Relaxed structures from a DFT study of Mg on Hf's site in HfO2 (P42/nmc)

They can include metastable forms and reference structures, such as a clean host or a free molecule. Learned potentials proposed many of the starting structures, and made any amorphous part.

A periodic cell (Hf19MgO40, charge -2), relaxed in HSE06:
60
Lattice="3.5764 7.1528 -5.2019 3.5764 7.1528 5.2019 7.1528 -3.5764 -5.2019" pbc="T T T"
O 9.834 2.651 -8.094
O 8.086 4.475 -7.523
Hf 6.32 4.473 -6.482
Hf 9.927 4.485 -6.513
O 6.314 2.682 -5.516
O 9.783 2.679 -5.519
O 6.277 6.276 -5.474
O 9.803 6.292 -5.525
O 13.416 9.796 -5.488
O 8.071 0.874 -4.896
O 4.497 4.458 -4.904
O 8.023 4.488 -4.897
O 11.593 8.043 -4.914
O 8.041 8.072 -4.948
Hf 8.063 -0.933 -3.904
Hf 4.438 2.664 -3.911
Hf 8.05 2.681 -3.903
Hf 11.626 6.244 -3.93
Hf 4.481 6.258 -3.879
Hf 8.033 6.292 -3.9
Hf 8.038 9.829 -3.879
Hf 11.623 9.83 -3.907
O 6.274 -0.865 -2.904
O 2.658 2.675 -2.857
O 6.241 2.662 -2.907
O 9.86 2.711 -2.91
O 6.259 6.08 -2.91
O 9.825 6.232 -2.904
O 9.836 9.867 -2.889
O 6.26 10.012 -2.909
O 4.507 8.041 -2.382
O 8.015 8.049 -2.378
O 4.457 0.912 -2.333
O 8.049 0.959 -2.289
O 4.434 4.435 -2.283
O 8.051 4.413 -2.289
O 11.587 8.044 -2.319
O 8.088 11.658 -2.284
Hf 2.687 0.892 -1.302
Hf 6.258 0.945 -1.318
Hf 9.843 4.413 -1.321
Hf 2.628 4.465 -1.283
Hf 6.243 4.555 -1.294
Mg 6.26 8.042 -1.298
Hf 9.747 8.027 -1.307
Hf 6.28 11.532 -1.289
O 2.665 2.663 -0.271
O 6.263 2.716 -0.283
O 9.873 6.218 -0.323
O 6.266 6.285 -0.226
O 6.259 9.8 -0.227
O 0.901 0.864 0.251
O 4.446 4.477 0.3
O 8.083 4.466 0.287
O 4.302 8.045 0.302
O 8.223 8.043 0.306
Hf 4.508 6.271 1.29
Hf 8.048 6.266 1.271
O 6.287 6.267 2.345
O 4.493 8.034 2.867

A periodic cell (Hf19MgO40, charge +2), relaxed in DD-RSH-CAM:
60
Lattice="3.5764 7.1528 -5.2019 3.5764 7.1528 5.2019 7.1528 -3.5764 -5.2019" pbc="T T T"
O 9.598 2.577 -7.953
O 10.031 6.167 -7.859
O 10.593 3.569 -7.848
O 7.988 4.648 -7.47
Hf 6.132 4.403 -6.612
Hf 9.615 4.561 -6.239
O 6.302 2.646 -5.549
O 6.157 6.187 -5.494
O 9.684 2.674 -5.374
O 13.457 9.8 -5.406
O 9.79 6.31 -5.269
O 4.477 4.356 -5.133
O 8.017 0.885 -5.004
O 11.578 7.976 -5.012
O 8.018 4.528 -4.858
O 7.91 8.032 -4.948
Hf 4.558 6.14 -4.127
Hf 8.033 -0.84 -4.002
Hf 4.314 2.63 -4.003
Hf 11.437 9.666 -3.968
Hf 7.969 2.698 -3.902
Hf 11.628 6.129 -3.902
Hf 7.905 9.803 -3.893
Hf 7.992 6.338 -3.766
Hf 4.571 -0.848 -3.666
O 9.77 10 -2.954
O 6.112 2.713 -2.924
O 2.654 2.515 -2.805
O 9.763 2.769 -2.817
O 6.103 9.722 -2.795
O 9.773 6.177 -2.739
O 6.156 6.264 -2.731
O 4.271 4.467 -2.578
O 7.894 11.606 -2.489
O 8.011 1.02 -2.393
O 11.559 8.02 -2.435
O 8.116 8.123 -2.431
O 4.515 0.745 -2.308
O 7.947 4.4 -2.314
Hf 6.03 4.321 -1.557
Hf 9.77 4.444 -1.363
Hf 6.296 0.836 -1.274
Hf 2.655 0.88 -1.291
Hf 2.617 4.509 -1.264
Hf 9.79 7.948 -1.26
Mg 6.471 8.249 -1.303
Hf 6.183 11.576 -1.284
O 6.276 2.652 -0.301
O 2.722 2.747 -0.223
O 6.189 9.864 -0.155
O 9.844 6.221 -0.14
O 4.509 4.619 0.042
O 7.145 5.255 0.027
O 4.446 7.951 0.124
O 7.993 7.966 0.242
O 1.036 0.909 0.295
O 8.235 4.39 0.289
Hf 4.317 6.26 1.343
O 6.169 6.339 2.243
O 4.413 8.044 2.842

A periodic cell (Hf19MgO40, charge +1, net moment 1 μB), relaxed in DD-RSH-CAM:
60
Lattice="3.5764 7.1528 -5.2019 3.5764 7.1528 5.2019 7.1528 -3.5764 -5.2019" pbc="T T T"
O 9.881 2.582 -8.172
O 8.064 4.375 -7.619
Hf 6.246 4.58 -6.465
Hf 9.882 4.568 -6.539
O 9.596 2.758 -5.594
O 9.569 6.329 -5.56
O 13.445 9.844 -5.57
O 5.956 2.626 -5.516
O 6.147 6.384 -5.486
O 7.8 4.487 -4.96
O 4.505 4.61 -4.994
O 11.584 7.985 -5
O 7.879 0.885 -4.944
O 7.803 8.133 -4.705
Hf 4.504 6.447 -3.96
Hf 8.104 2.723 -3.944
Hf 8.033 6.263 -3.9
Hf 11.63 9.732 -3.901
Hf 4.526 2.952 -3.842
Hf 11.76 6.229 -3.841
Hf 8.192 -0.825 -3.743
O 4.353 0.884 -3.587
O 9.887 2.87 -2.994
O 6.291 -0.856 -2.893
O 6.328 2.56 -2.895
O 6.216 6.136 -2.912
O 9.892 6.262 -2.932
O 9.782 9.632 -2.912
O 2.729 2.723 -2.689
O 6.39 9.816 -2.742
O 8.044 4.503 -2.394
O 11.692 8.046 -2.388
O 4.45 8.076 -2.432
O 8.065 11.644 -2.402
O 8.211 0.883 -2.348
O 4.53 4.404 -2.346
O 4.457 0.877 -2.181
O 7.973 7.795 -1.969
Hf 9.814 4.481 -1.396
Hf 2.752 4.574 -1.35
Hf 6.439 0.957 -1.346
Hf 6.307 4.647 -1.293
Mg 6.089 8.104 -1.259
Hf 9.977 8.065 -1.316
Hf 6.396 11.503 -1.219
Hf 2.619 1.091 -1.123
O 9.416 6.33 -0.368
O 6.106 2.697 -0.319
O 6.4 6.368 -0.161
O 2.683 2.876 -0.123
O 6.399 9.818 -0.056
O 0.832 1.099 0.188
O 7.981 4.297 0.175
O 4.466 4.678 0.184
O 4.337 8.113 0.224
Hf 4.493 2.884 1.21
Hf 8.059 5.969 1.294
Hf 4.611 6.383 1.334
O 6.31 6.122 2.401
O 4.556 8.084 2.838

A periodic cell (Hf19MgO40), relaxed in DD-RSH-CAM:
60
Lattice="3.5764 7.1528 -5.2019 3.5764 7.1528 5.2019 7.1528 -3.5764 -5.2019" pbc="T T T"
O 9.913 2.915 -8.093
O 7.924 4.454 -7.611
Hf 6.177 4.459 -6.519
Hf 9.607 4.526 -6.482
O 6.321 2.673 -5.553
O 9.783 2.704 -5.482
O 6.233 6.235 -5.484
O 9.762 6.341 -5.515
O 13.5 9.765 -5.519
O 8.058 0.952 -5.007
O 4.534 4.378 -4.995
O 8.051 4.516 -4.979
O 7.983 8.099 -4.993
O 11.635 8.088 -4.999
Hf 8.024 -0.806 -4.022
Hf 4.452 2.594 -3.956
Hf 8.025 2.717 -3.955
Hf 4.487 6.131 -3.99
Hf 8.031 6.341 -3.882
Hf 11.704 6.377 -3.888
Hf 7.963 9.798 -3.862
Hf 11.652 9.893 -3.92
O 6.325 -1.164 -2.928
O 6.232 2.712 -2.925
O 9.795 2.711 -2.908
O 6.202 6.247 -2.875
O 9.871 6.317 -2.946
O 9.82 9.813 -2.946
O 6.172 9.872 -2.875
O 2.719 2.608 -2.835
O 4.5 0.802 -2.377
O 7.976 0.889 -2.397
O 4.419 4.512 -2.377
O 8.039 4.54 -2.367
O 8.071 8.045 -2.419
O 11.713 8.089 -2.43
O 7.995 11.618 -2.38
Hf 6.225 4.576 -1.359
Hf 9.843 8.033 -1.396
Hf 2.683 0.883 -1.303
Hf 6.247 0.986 -1.299
Hf 9.811 4.414 -1.334
Hf 2.699 4.496 -1.261
Hf 6.176 11.491 -1.33
Mg 6.531 7.99 -1.191
O 4.539 8.037 -1.089
O 10.012 6.24 -0.388
O 2.618 2.697 -0.289
O 6.304 2.757 -0.318
O 6.271 9.823 -0.171
O 6.304 6.199 -0.146
O 4.394 4.445 0.239
O 8.203 4.474 0.223
O 8.214 7.985 0.236
O 4.378 8.056 0.327
O 0.992 0.866 0.459
Hf 4.464 6.158 1.328
Hf 8.004 6.224 1.297
O 6.227 6.259 2.366
O 4.466 8.029 2.879

A periodic cell (Hf19MgO40, charge -1, net moment 1 μB), relaxed in DD-RSH-CAM:
60
Lattice="3.5764 7.1528 -5.2019 3.5764 7.1528 5.2019 7.1528 -3.5764 -5.2019" pbc="T T T"
O 9.849 2.692 -8.088
O 8.036 4.483 -7.554
Hf 6.255 4.486 -6.527
Hf 9.765 4.55 -6.422
O 6.316 2.701 -5.561
O 9.732 2.689 -5.514
O 6.223 6.255 -5.487
O 9.786 6.377 -5.481
O 13.491 9.803 -5.496
O 8.009 0.944 -4.992
O 4.49 4.395 -4.987
O 7.955 8.108 -4.974
O 11.651 8.074 -4.985
O 8.081 4.541 -4.93
O 4.565 8.03 -4.528
Hf 8.067 -0.774 -3.944
Hf 4.427 2.619 -3.943
Hf 8.042 2.739 -3.938
Hf 4.486 6.122 -3.92
Hf 11.63 6.298 -3.936
Hf 8.03 6.358 -3.89
Hf 11.65 9.842 -3.919
Hf 8.031 9.861 -3.9
O 6.227 2.635 -2.952
O 6.307 -0.978 -2.869
O 2.663 2.596 -2.884
O 9.83 2.697 -2.918
O 6.261 6.066 -2.913
O 9.829 6.214 -2.891
O 9.842 9.861 -2.939
O 6.263 10.011 -2.919
O 4.481 0.861 -2.36
O 8.034 0.92 -2.373
O 4.419 4.435 -2.36
O 8.063 8.034 -2.41
O 11.616 8.032 -2.401
O 8.071 11.661 -2.354
O 8.023 4.381 -2.32
O 4.575 7.99 -1.92
Hf 6.273 0.979 -1.359
Hf 2.719 0.904 -1.291
Hf 9.781 4.412 -1.33
Hf 2.64 4.511 -1.315
Hf 6.218 4.571 -1.316
Hf 9.809 8.017 -1.326
Hf 6.263 11.525 -1.318
Mg 6.471 8.028 -1.185
O 2.59 2.715 -0.312
O 6.248 2.72 -0.32
O 9.937 6.21 -0.31
O 6.284 6.259 -0.204
O 6.258 9.799 -0.232
O 4.423 4.497 0.239
O 8.113 4.458 0.253
O 8.212 8.008 0.258
O 4.234 8.059 0.385
Hf 8.056 6.231 1.29
Hf 4.496 6.261 1.316
O 6.282 6.279 2.334
O 4.475 7.977 3.029

A periodic cell (Hf19MgO40, charge -2), relaxed in DD-RSH-CAM:
60
Lattice="3.5764 7.1528 -5.2019 3.5764 7.1528 5.2019 7.1528 -3.5764 -5.2019" pbc="T T T"
O 9.834 2.651 -8.099
O 8.086 4.475 -7.518
Hf 6.319 4.473 -6.482
Hf 9.927 4.485 -6.51
O 6.314 2.683 -5.521
O 9.783 2.678 -5.523
O 6.277 6.276 -5.479
O 9.804 6.292 -5.529
O 13.416 9.797 -5.493
O 8.073 0.874 -4.892
O 4.495 4.457 -4.899
O 8.021 4.488 -4.892
O 11.593 8.043 -4.909
O 8.04 8.072 -4.943
Hf 8.063 -0.932 -3.904
Hf 4.439 2.663 -3.911
Hf 8.051 2.681 -3.903
Hf 11.626 6.243 -3.931
Hf 4.482 6.257 -3.879
Hf 8.032 6.291 -3.901
Hf 8.037 9.83 -3.879
Hf 11.623 9.83 -3.907
O 6.274 -0.867 -2.909
O 2.657 2.674 -2.862
O 6.241 2.66 -2.911
O 9.859 2.713 -2.914
O 6.258 6.076 -2.916
O 9.825 6.234 -2.909
O 9.837 9.867 -2.894
O 6.261 10.015 -2.915
O 4.504 8.041 -2.378
O 8.018 8.049 -2.374
O 4.456 0.912 -2.328
O 8.048 0.959 -2.284
O 4.433 4.435 -2.279
O 8.052 4.413 -2.285
O 11.588 8.044 -2.314
O 8.088 11.658 -2.28
Hf 2.687 0.892 -1.302
Hf 6.258 0.944 -1.318
Hf 9.843 4.414 -1.321
Hf 2.629 4.465 -1.283
Hf 6.243 4.555 -1.297
Mg 6.26 8.042 -1.298
Hf 9.748 8.027 -1.304
Hf 6.279 11.533 -1.292
O 2.665 2.663 -0.276
O 6.263 2.716 -0.288
O 9.873 6.218 -0.327
O 6.265 6.282 -0.23
O 6.26 9.803 -0.231
O 0.902 0.864 0.256
O 4.448 4.478 0.305
O 8.083 4.466 0.293
O 4.299 8.046 0.308
O 8.226 8.042 0.312
Hf 4.507 6.273 1.29
Hf 8.048 6.266 1.27
O 6.286 6.268 2.34
O 4.493 8.033 2.872

A periodic cell (Hf19MgO40, charge +1, net moment 1 μB), relaxed in HSE06:
60
Lattice="3.5764 7.1528 -5.2019 3.5764 7.1528 5.2019 7.1528 -3.5764 -5.2019" pbc="T T T"
O 9.794 2.774 -8.1
O 7.935 4.484 -7.594
Hf 9.702 4.551 -6.567
Hf 6.174 4.475 -6.52
O 10.312 2.849 -5.576
O 6.315 2.714 -5.49
O 10.128 6.262 -5.505
O 13.488 9.881 -5.516
O 6.299 6.21 -5.4
O 8.323 1.096 -4.971
O 4.431 4.445 -5.006
O 8.198 4.481 -4.973
O 8.103 8.024 -4.977
O 11.681 8.212 -5.013
Hf 8.046 -0.73 -4.04
Hf 4.387 2.692 -3.933
Hf 4.448 6.229 -3.907
Hf 11.648 6.572 -3.856
Hf 11.571 9.991 -3.947
Hf 7.961 2.759 -3.826
Hf 7.993 6.244 -3.839
Hf 7.893 9.74 -3.818
O 6.303 -1.063 -2.94
O 6.165 2.65 -2.883
O 9.807 2.743 -2.895
O 6.246 6.152 -2.865
O 9.808 6.288 -2.876
O 9.776 9.852 -2.917
O 2.709 2.752 -2.752
O 6.135 9.861 -2.812
O 7.992 0.94 -2.41
O 4.445 4.538 -2.4
O 8.006 8.059 -2.401
O 11.615 8.106 -2.389
O 7.972 11.584 -2.396
O 4.489 0.781 -2.318
O 7.994 4.475 -2.343
O 4.552 7.885 -1.962
Hf 9.747 8.101 -1.384
Hf 6.296 0.985 -1.285
Hf 2.707 4.52 -1.307
Hf 9.722 4.512 -1.277
Hf 6.166 4.619 -1.296
Hf 6.174 11.564 -1.273
Hf 2.784 0.857 -1.182
Mg 6.411 8.076 -1.189
O 10.094 6.36 -0.366
O 6.427 2.775 -0.336
O 2.684 2.677 -0.223
O 6.17 6.294 -0.101
O 6.135 9.817 -0.136
O 4.475 4.316 0.184
O 8.176 4.624 0.228
O 8.158 8.051 0.267
O 1.009 0.907 0.397
Hf 4.44 5.994 1.307
Hf 7.93 6.338 1.367
O 4.545 8.077 1.553
O 6.183 6.25 2.466
O 4.491 8.107 2.984

A periodic cell (Hf19MgO40, charge +1, net moment 1 μB), relaxed in DD-RSH-CAM:
60
Lattice="3.5764 7.1528 -5.2019 3.5764 7.1528 5.2019 7.1528 -3.5764 -5.2019" pbc="T T T"
O 9.813 2.846 -8.106
O 7.924 4.496 -7.589
Hf 9.698 4.532 -6.567
Hf 6.177 4.474 -6.503
O 10.257 2.824 -5.551
O 6.297 2.711 -5.489
O 10.115 6.258 -5.507
O 13.471 9.868 -5.508
O 6.304 6.219 -5.409
O 8.277 1.08 -4.977
O 4.443 4.453 -5.014
O 8.188 4.483 -4.969
O 8.085 8.025 -4.977
O 11.674 8.203 -5.021
Hf 8.036 -0.741 -4.051
Hf 4.403 2.693 -3.947
Hf 4.452 6.216 -3.919
Hf 11.662 6.566 -3.86
Hf 11.591 9.974 -3.94
Hf 7.98 2.754 -3.822
Hf 7.997 6.253 -3.833
Hf 7.912 9.742 -3.817
O 6.309 -1.094 -2.945
O 6.173 2.722 -2.872
O 9.814 2.688 -2.882
O 6.243 6.132 -2.875
O 9.814 6.348 -2.889
O 9.789 9.826 -2.908
O 2.725 2.733 -2.768
O 6.14 9.931 -2.848
O 7.965 0.946 -2.41
O 4.419 4.561 -2.398
O 7.99 8.074 -2.392
O 11.649 8.117 -2.401
O 8.003 11.585 -2.403
O 4.516 0.787 -2.321
O 8.026 4.48 -2.336
O 4.591 7.919 -1.902
Hf 9.758 8.1 -1.403
Hf 6.301 0.979 -1.261
Hf 2.708 4.493 -1.277
Hf 6.168 4.587 -1.324
Hf 6.174 11.568 -1.308
Hf 2.791 0.854 -1.208
Hf 9.735 4.505 -1.247
Mg 6.451 8.052 -1.131
O 10.067 6.356 -0.367
O 6.405 2.765 -0.317
O 2.665 2.668 -0.237
O 6.163 6.263 -0.107
O 6.148 9.834 -0.148
O 4.458 4.307 0.179
O 8.173 4.606 0.238
O 8.142 8.045 0.267
O 0.984 0.9 0.379
Hf 4.452 5.987 1.292
Hf 7.942 6.324 1.369
O 4.494 8.074 1.555
O 6.186 6.283 2.459
O 4.48 8.139 2.975
